Relaxed structures: Si4Sn3Ge

One point defect at a time was put into Si4Sn3Ge: Si-on-Ge antisite; H interstitial. The perfect cell has 32 atoms. Its lattice was held, and the atoms relaxed.

A neutral Si-on-Ge antisite in Si4Sn3Ge (P-43m), 32-atom cell, relaxed in r2SCAN (VASP):
{"group": "I-43m", "cell": {"a": 11.797}, "sites": [["Ge", "6b", 0, 0, 0.5], ["Si", "2a", 0, 0, 0], ["Si", "8c", 0.1179, 0.1179, 0.1179], ["Si", "24g", 0.1201, 0.3795, 0.3795], ["Sn", "24g", 0, 0.2494, 0.2494]]}

A neutral Si-on-Ge antisite in Si4Sn3Ge (P-43m), 32-atom cell, relaxed in PBEsol (VASP):
{"group": "I-43m", "cell": {"a": 11.766}, "sites": [["Ge", "6b", 0, 0, 0.5], ["Si", "2a", 0, 0, 0], ["Si", "8c", 0.1179, 0.1179, 0.1179], ["Si", "24g", 0.1201, 0.3795, 0.3795], ["Sn", "24g", 0, 0.2493, 0.2493]]}

A neutral H interstitial in Si4Sn3Ge (P-43m), 32-atom cell, relaxed in r2SCAN (VASP):
{"group": "R3m", "cell": {"a": 16.684, "c": 10.217}, "sites": [["Ge", "3a", 0, 0, 0.5444], ["Ge", "9b", 0.1671, 0.3342, 0.8328], ["H", "3a", 0, 0, 0.37], ["Si", "3a", 0, 0, 0.2134], ["Si", "9b", 0.0001, 0.5001, 0.2617], ["Si", "9b", 0.0877, 0.1753, 0.9101], ["Si", "9b", 0.1638, 0.0819, 0.5876], ["Si", "18c", 0.0866, 0.4133, 0.9144], ["Sn", "9b", 0.0861, 0.1721, 0.1601], ["Sn", "9b", 0.1677, 0.0838, 0.8382], ["Sn", "18c", 0.0007, 0.2503, 0.5012]]}

A neutral H interstitial in Si4Sn3Ge (P-43m), 32-atom cell, relaxed in PBEsol (VASP):
{"group": "R3m", "cell": {"a": 16.64, "c": 10.19}, "sites": [["Ge", "3a", 0, 0, 0.5453], ["Ge", "9b", 0.1671, 0.3342, 0.8329], ["H", "3a", 0, 0, 0.371], ["Si", "3a", 0, 0, 0.2124], ["Si", "9b", 0.0001, 0.5, 0.2617], ["Si", "9b", 0.0876, 0.1753, 0.9099], ["Si", "9b", 0.1643, 0.0822, 0.5873], ["Si", "18c", 0.0866, 0.4131, 0.9144], ["Sn", "9b", 0.0863, 0.1726, 0.1602], ["Sn", "9b", 0.1675, 0.0837, 0.8382], ["Sn", "18c", 0.0007, 0.2506, 0.5011]]}
